Relaxed structures: Al2AsSb

One point defect at a time was put into Al2AsSb: As-on-Al antisite (next to 3 As and 1 Sb); As vacancy; Sb vacancy. The perfect cell has 28 atoms. Its lattice was held, and the atoms relaxed.

A neutral As-on-Al antisite (next to 3 As and 1 Sb) in Al2AsSb (R3m), 28-atom cell, relaxed in PBE (VASP):
{"group": "R3", "cell": {"a": 11.193, "c": 20.768}, "sites": [["Al", "3a", 0, 0, 0.1488], ["Al", "9b", 0.0429, 0.2333, 0.305], ["Al", "9b", 0.0478, 0.241, 0.8142], ["Al", "9b", 0.1412, 0.715, 0.1496], ["Al", "9b", 0.1419, 0.7081, 0.6372], ["As", "3a", 0, 0, 0.2681], ["As", "3a", 0, 0, 0.6356], ["As", "9b", 0.0426, 0.2358, 0.9341], ["As", "9b", 0.1297, 0.7191, 0.2687], ["Sb", "3a", 0, 0, 0.7682], ["Sb", "9b", 0.0471, 0.2358, 0.4346], ["Sb", "9b", 0.1435, 0.7137, 0.7665]]}

A neutral Sb vacancy in Al2AsSb (R3m), 28-atom cell, spin-polarized, relaxed in PBE (VASP):
{"group": "R3", "cell": {"a": 11.193, "c": 20.768}, "sites": [["Al", "3a", 0, 0, 0.2919], ["Al", "3a", 0, 0, 0.7541], ["Al", "9b", 0.0332, 0.1762, 0.9591], ["Al", "9b", 0.0442, 0.239, 0.4479], ["Al", "9b", 0.1469, 0.7166, 0.7849], ["Al", "9b", 0.1477, 0.7256, 0.2878], ["As", "3a", 0, 0, 0.4126], ["As", "9b", 0.0485, 0.233, 0.0783], ["As", "9b", 0.1403, 0.7152, 0.4097], ["Sb", "9b", 0.0626, 0.2574, 0.5783], ["Sb", "9b", 0.1465, 0.7351, 0.9144]]}
